Crystal record: In2Al2PNSb2 (P3m1)

This crystal was derived from InAlAsSb (P3m1; itself made from InAs by substitution) by replacing As by N, then making a 1 + 1 superlattice of N and P (0001) planes (on the ordered crystal's own axes).

We optimised the atoms and lattice with plane-wave PBEsol in VASP, keeping the symmetry. We then ran r2SCAN (VASP) on the result. For comparison we relaxed it with the machine-learned potential SevenNet-0.

Computing times, on virtual CPUs of a shared server
Method | k-points | One run
PBEsol (VASP) | 11×11×3 | 2.1 min on 2 CPUs
r2SCAN (VASP) | 11×11×3 | 5.5 min on 2 CPUs
SevenNet-0 | n/a | under 1 s on 1 CPU
One run is the wall time to compute the 8-atom cell from scratch, at fixed geometry with those k-points, plus any analysis of its bands, orbitals and charges, which differs between methods.

The density of states is a broadened average over interpolated bands, and can be 20% or more from the value at the Fermi level itself. The formation energy's elemental references include orthorhombic P.

The crystal is trigonal (P3m1). Its primitive cell in extended XYZ format, in Å:
8
Lattice="4.0876 0 0 -2.0438 3.54 0 0 0 13.4983" pbc="T T T"
Al 2.044 1.18 0.072
Al 2.044 1.18 7.308
P 2.044 1.18 2.438
N 2.044 1.18 9.171
In 0 0 3.338
In 0 0 9.667
Sb 0 0 6.141
Sb 0 0 12.498

Method | Formation energy (eV/atom) | Volume per atom (Å³) | Bulk modulus (GPa) | Density of states within 0.4 eV of E_F (states/eV per atom)
PBEsol | −0.051 | 24.42 | n/a | 0.16
SevenNet-0 | −0.087 | 25.40 | 51 | n/a
r2SCAN | n/a | n/a | n/a | 0.12

It has no band gap in PBEsol.

At 0 K, SevenNet-0 finds it unstable, with imaginary vibration in a supercell of 32 atoms (down to 108i cm⁻¹).